Relaxed structures: Pb3ZrTi2O9

In Pb3ZrTi2O9, every Zr atom was replaced by Sn or Hf. Each began in the structure of Pb3ZrTi2O9, and the atoms and the lattice relaxed within its symmetry.

Pb3SnTi2O9 (Pmm2), relaxed in PBEsol (Quantum ESPRESSO):
{"group": "Pmm2", "cell": {"a": 3.957, "b": 11.794, "c": 4.167}, "sites": [["O", "1a", 0, 0, 0.9184], ["O", "1b", 0, 0.5, 0.3764], ["O", "1c", 0.5, 0, 0.3681], ["O", "2g", 0, 0.1744, 0.3776], ["O", "2g", 0, 0.3364, 0.8847], ["O", "2h", 0.5, 0.3369, 0.3806], ["Pb", "1d", 0.5, 0.5, 0.0036], ["Pb", "2h", 0.5, 0.173, 0.997], ["Sn", "1a", 0, 0, 0.4373], ["Ti", "2g", 0, 0.3367, 0.4604]]}

Pb3HfTi2O9 (Pmm2), relaxed in PBEsol (Quantum ESPRESSO):
{"group": "Pmm2", "cell": {"a": 3.974, "b": 11.787, "c": 4.211}, "sites": [["Hf", "1a", 0, 0, 0.4441], ["O", "1a", 0, 0, 0.9138], ["O", "1b", 0, 0.5, 0.3708], ["O", "1c", 0.5, 0, 0.3658], ["O", "2g", 0, 0.1759, 0.3759], ["O", "2g", 0, 0.3366, 0.8805], ["O", "2h", 0.5, 0.3371, 0.3801], ["Pb", "1d", 0.5, 0.5, 0.0075], ["Pb", "2h", 0.5, 0.1747, 0.0032], ["Ti", "2g", 0, 0.3372, 0.4614]]}
